Relaxed structures: Ca3LaGe8

Biaxial strain was applied to Ca3LaGe8 in the (100) plane. Positive strain is tensile. The atoms and the rest of the lattice relaxed, so that the only stress is the imposed one.

Ca3LaGe8 (P-4m2), unstable to distortion according to a learned potential, relaxed in PBE (VASP):
{"group": "P-4m2", "cell": {"a": 4.561, "c": 14.032}, "sites": [["Ca", "1d", 0, 0, 0.5], ["Ca", "2g", 0, 0.5, 0.2519], ["Ge", "2e", 0, 0, 0.0874], ["Ge", "2f", 0.5, 0.5, 0.4127], ["Ge", "2g", 0, 0.5, 0.6607], ["Ge", "2g", 0, 0.5, 0.8353], ["La", "1b", 0.5, 0.5, 0]]}

Ca3LaGe8 (P-4m2), -0.5% biaxial strain in the (100) plane, relaxed in r2SCAN (VASP):
{"group": "Pmm2", "cell": {"a": 4.509, "b": 4.552, "c": 13.78}, "sites": [["Ca", "1a", 0, 0, 0.5006], ["Ca", "1b", 0, 0.5, 0.2523], ["Ca", "1c", 0.5, 0, 0.747], ["Ge", "1a", 0, 0, 0.0868], ["Ge", "1a", 0, 0, 0.9115], ["Ge", "1b", 0, 0.5, 0.6607], ["Ge", "1b", 0, 0.5, 0.8356], ["Ge", "1c", 0.5, 0, 0.1658], ["Ge", "1c", 0.5, 0, 0.3406], ["Ge", "1d", 0.5, 0.5, 0.4118], ["Ge", "1d", 0.5, 0.5, 0.5868], ["La", "1d", 0.5, 0.5, 0.0006]]}

Ca3LaGe8 (P-4m2), -0.5% biaxial strain in the (100) plane, relaxed in PBE (VASP):
{"group": "Pmm2", "cell": {"a": 4.539, "b": 4.579, "c": 13.961}, "sites": [["Ca", "1a", 0, 0, 0.5006], ["Ca", "1b", 0, 0.5, 0.2515], ["Ca", "1c", 0.5, 0, 0.7476], ["Ge", "1a", 0, 0, 0.0869], ["Ge", "1a", 0, 0, 0.9116], ["Ge", "1b", 0, 0.5, 0.6609], ["Ge", "1b", 0, 0.5, 0.8359], ["Ge", "1c", 0.5, 0, 0.1653], ["Ge", "1c", 0.5, 0, 0.3402], ["Ge", "1d", 0.5, 0.5, 0.412], ["Ge", "1d", 0.5, 0.5, 0.5869], ["La", "1d", 0.5, 0.5, 0.0006]]}

Ca3LaGe8 (P-4m2), +0.5% biaxial strain in the (100) plane, relaxed in r2SCAN (VASP) (doubtful):
{"group": "Pmm2", "cell": {"a": 4.489, "b": 4.554, "c": 13.918}, "sites": [["Ca", "1a", 0, 0, 0.5008], ["Ca", "1b", 0, 0.5, 0.2523], ["Ca", "1c", 0.5, 0, 0.7467], ["Ge", "1a", 0, 0, 0.0856], ["Ge", "1a", 0, 0, 0.9117], ["Ge", "1b", 0, 0.5, 0.6623], ["Ge", "1b", 0, 0.5, 0.8358], ["Ge", "1c", 0.5, 0, 0.1666], ["Ge", "1c", 0.5, 0, 0.3401], ["Ge", "1d", 0.5, 0.5, 0.4119], ["Ge", "1d", 0.5, 0.5, 0.5854], ["La", "1d", 0.5, 0.5, 0.0008]]}

Ca3LaGe8 (P-4m2), +0.5% biaxial strain in the (100) plane, relaxed in PBE (VASP):
{"group": "Pmm2", "cell": {"a": 4.535, "b": 4.584, "c": 14.102}, "sites": [["Ca", "1a", 0, 0, 0.5006], ["Ca", "1b", 0, 0.5, 0.2514], ["Ca", "1c", 0.5, 0, 0.7476], ["Ge", "1a", 0, 0, 0.0862], ["Ge", "1a", 0, 0, 0.9121], ["Ge", "1b", 0, 0.5, 0.6619], ["Ge", "1b", 0, 0.5, 0.836], ["Ge", "1c", 0.5, 0, 0.1656], ["Ge", "1c", 0.5, 0, 0.3395], ["Ge", "1d", 0.5, 0.5, 0.4123], ["Ge", "1d", 0.5, 0.5, 0.5862], ["La", "1d", 0.5, 0.5, 0.0007]]}

Ca3LaGe8 (P-4m2), +1% biaxial strain in the (100) plane, relaxed in r2SCAN (VASP):
{"group": "Pmm2", "cell": {"a": 4.447, "b": 4.577, "c": 13.987}, "sites": [["Ca", "1a", 0, 0, 0.5014], ["Ca", "1b", 0, 0.5, 0.2519], ["Ca", "1c", 0.5, 0, 0.7462], ["Ge", "1a", 0, 0, 0.0842], ["Ge", "1a", 0, 0, 0.9111], ["Ge", "1b", 0, 0.5, 0.6643], ["Ge", "1b", 0, 0.5, 0.8368], ["Ge", "1c", 0.5, 0, 0.1678], ["Ge", "1c", 0.5, 0, 0.3403], ["Ge", "1d", 0.5, 0.5, 0.4112], ["Ge", "1d", 0.5, 0.5, 0.5837], ["La", "1d", 0.5, 0.5, 0.0012]]}

Ca3LaGe8 (P-4m2), +1% biaxial strain in the (100) plane, relaxed in PBE (VASP):
{"group": "Pmm2", "cell": {"a": 4.49, "b": 4.607, "c": 14.172}, "sites": [["Ca", "1a", 0, 0, 0.5015], ["Ca", "1b", 0, 0.5, 0.2508], ["Ca", "1c", 0.5, 0, 0.7469], ["Ge", "1a", 0, 0, 0.0845], ["Ge", "1a", 0, 0, 0.9114], ["Ge", "1b", 0, 0.5, 0.664], ["Ge", "1b", 0, 0.5, 0.837], ["Ge", "1c", 0.5, 0, 0.167], ["Ge", "1c", 0.5, 0, 0.34], ["Ge", "1d", 0.5, 0.5, 0.4113], ["Ge", "1d", 0.5, 0.5, 0.5841], ["La", "1d", 0.5, 0.5, 0.0016]]}

Ca3LaGe8 (P-4m2), +1% biaxial strain in the (100) plane, other dimensions held, relaxed in r2SCAN (VASP):
{"group": "Pmm2", "cell": {"a": 4.532, "b": 4.577, "c": 13.987}, "sites": [["Ca", "1a", 0, 0, 0.5006], ["Ca", "1b", 0, 0.5, 0.2524], ["Ca", "1c", 0.5, 0, 0.7471], ["Ge", "1a", 0, 0, 0.086], ["Ge", "1a", 0, 0, 0.912], ["Ge", "1b", 0, 0.5, 0.6616], ["Ge", "1b", 0, 0.5, 0.8355], ["Ge", "1c", 0.5, 0, 0.166], ["Ge", "1c", 0.5, 0, 0.3398], ["Ge", "1d", 0.5, 0.5, 0.4123], ["Ge", "1d", 0.5, 0.5, 0.5861], ["La", "1d", 0.5, 0.5, 0.0005]]}

Ca3LaGe8 (P-4m2), +1% biaxial strain in the (100) plane, other dimensions held, relaxed in PBE (VASP):
{"group": "Pmm2", "cell": {"a": 4.561, "b": 4.607, "c": 14.172}, "sites": [["Ca", "1a", 0, 0, 0.5005], ["Ca", "1b", 0, 0.5, 0.2513], ["Ca", "1c", 0.5, 0, 0.7478], ["Ge", "1a", 0, 0, 0.0862], ["Ge", "1a", 0, 0, 0.9123], ["Ge", "1b", 0, 0.5, 0.662], ["Ge", "1b", 0, 0.5, 0.8361], ["Ge", "1c", 0.5, 0, 0.1653], ["Ge", "1c", 0.5, 0, 0.3392], ["Ge", "1d", 0.5, 0.5, 0.4124], ["Ge", "1d", 0.5, 0.5, 0.5863], ["La", "1d", 0.5, 0.5, 0.0006]]}
